Crystal record: AgCuAuSn (Pmmm)

AgCuAuSn was derived from AgCuPdSn (Pmmm; itself made from Pd2CuSn by substitution) by replacing Pd by Au.

Method
The geometry is from r2SCAN (our DFT code, 500 eV cutoff) under symmetry constraints. Single-point runs followed with the hybrid HSE06 (our DFT code). Values from PBEsol (VASP) and the machine-learned potential PET-OMat-S follow a separate relaxation.

Computing times, on virtual CPUs of a shared AMD EPYC server
Method | k-points | One run
r2SCAN (our DFT code) | 8×8×10 | 53 s on 1 CPU
r2SCAN (VASP) | 8×8×10 | not given
PBEsol (VASP) | 8×8×10 | not given
r2SCAN+rVV10 (our DFT code) | 8×8×10 | 27 s on 1 CPU
HSE06 (our DFT code) | 7×7×8 | 39 s on 4 CPUs
PET-OMat-S | n/a | under 1 s on 1 CPU
One run is the wall time to compute the 4-atom cell from scratch, at fixed geometry with those k-points, plus any analysis of its bands, orbitals and charges, which differs between methods.

A machine-learned potential finds that this structure, once disturbed, distorts and gains at least 21 meV per atom. The Fermi velocity is from interpolated bands, which at times puts it 10 to 20% too low. HSE06 tends to make a metal's bands too wide and its moments too large, so a GGA is often nearer to measurement. The density of states is a broadened average over interpolated bands, and can be 20% or more from the value at the Fermi level itself.

Structure
The crystal is orthorhombic (Pmmm). Its primitive cell in JSON:
{"lattice_angstrom": [[4.1621, 0.0, 0.0], [0.0, 4.1058, 0.0], [0.0, 0.0, 4.0626]], "species": ["Cu", "Au", "Ag", "Sn"], "fractional": [[0.0, 0.5, 0.5], [0.5, 0.0, 0.5], [0.5, 0.5, 0.0], [0.0, 0.0, 0.0]]}

Properties
Property | r2SCAN | HSE06 | PBEsol | PET-OMat-S
Formation energy (eV/atom) | 0.056 | n/a | −0.013 | 0.006
Volume per atom (Å³) | 17.36 | n/a | 16.90 | 17.87
Bulk modulus (GPa) | n/a | n/a | n/a | 89
Density of states at E_F (states/eV per atom) | 0.29 | 0.26 | 0.30 | n/a
Highest phonon at Γ (cm⁻¹) | n/a | n/a | n/a | 148
Mean Fermi velocity (10⁵ m/s) | 11.7 | 12.9 | 11.1 | n/a

It has no band gap in r2SCAN. It has none in HSE06 either.

Stability
At 0 K, SG4 in the program VASP finds no imaginary vibration at the zone centre, though PET-OMat-S finds a vibration that is very soft or unstable. In r2SCAN it is unstable against its elements.